Relaxed structures: Ni2In3

In Ni2In3, one In atom in 18 (11-fold site) was replaced by Er or Lu. All runs used one cell of 30 atoms, in which the atoms and the lattice relaxed.

Ni2In3 (P-3m1), relaxed in PBEsol:
{"group": "P-3m1", "cell": {"a": 4.353, "c": 5.278}, "sites": [["In", "1a", 0, 0, 0], ["In", "2d", "1/3", "2/3", 0.6454], ["Ni", "2d", "1/3", "2/3", 0.1407]]}

Er substituting for In (11-fold site) in Ni2In3 (P-3m1), 1 in 18, spin-polarized, relaxed in PBEsol:
{"group": "P31m", "cell": {"a": 7.55, "c": 10.67}, "sites": [["Er", "1a", 0, 0, 0.6741], ["In", "1a", 0, 0, 0.1765], ["In", "2b", "1/3", "2/3", 0.1771], ["In", "2b", "1/3", "2/3", 0.6772], ["In", "3c", 0, 0.3298, 0.4964], ["In", "3c", 0, 0.3316, 0.999], ["In", "3c", 0, 0.6601, 0.8268], ["In", "3c", 0, 0.6648, 0.3229], ["Ni", "1a", 0, 0, 0.4203], ["Ni", "1a", 0, 0, 0.9331], ["Ni", "2b", "1/3", "2/3", 0.4296], ["Ni", "2b", "1/3", "2/3", 0.932], ["Ni", "3c", 0, 0.6605, 0.5703], ["Ni", "3c", 0, 0.6652, 0.0727]]}

Lu substituting for In (11-fold site) in Ni2In3 (P-3m1), 1 in 18, relaxed in PBEsol:
{"group": "P31m", "cell": {"a": 7.548, "c": 10.637}, "sites": [["In", "1a", 0, 0, 0.8245], ["In", "2b", "1/3", "2/3", 0.3222], ["In", "2b", "1/3", "2/3", 0.8227], ["In", "3c", 0, 0.3344, 0.6768], ["In", "3c", 0, 0.3366, 0.174], ["In", "3c", 0, 0.6679, 0.0013], ["In", "3c", 0, 0.6683, 0.5023], ["Lu", "1a", 0, 0, 0.328], ["Ni", "1a", 0, 0, 0.0708], ["Ni", "1a", 0, 0, 0.5779], ["Ni", "2b", "1/3", "2/3", 0.0684], ["Ni", "2b", "1/3", "2/3", 0.57], ["Ni", "3c", 0, 0.3347, 0.4287], ["Ni", "3c", 0, 0.3348, 0.9276]]}

Lu substituting for In (11-fold site) in Ni2In3 (P-3m1), 1 in 18, relaxed in HSE06:
{"group": "P31m", "cell": {"a": 7.585, "c": 10.724}, "sites": [["In", "1a", 0, 0, 0.8249], ["In", "2b", "1/3", "2/3", 0.3235], ["In", "2b", "1/3", "2/3", 0.8237], ["In", "3c", 0, 0.3315, 0.0012], ["In", "3c", 0, 0.3323, 0.5038], ["In", "3c", 0, 0.6609, 0.1724], ["In", "3c", 0, 0.6663, 0.6761], ["Lu", "1a", 0, 0, 0.3274], ["Ni", "1a", 0, 0, 0.0706], ["Ni", "1a", 0, 0, 0.5781], ["Ni", "2b", "1/3", "2/3", 0.0689], ["Ni", "2b", "1/3", "2/3", 0.5713], ["Ni", "3c", 0, 0.6654, 0.9265], ["Ni", "3c", 0, 0.6655, 0.4282]]}
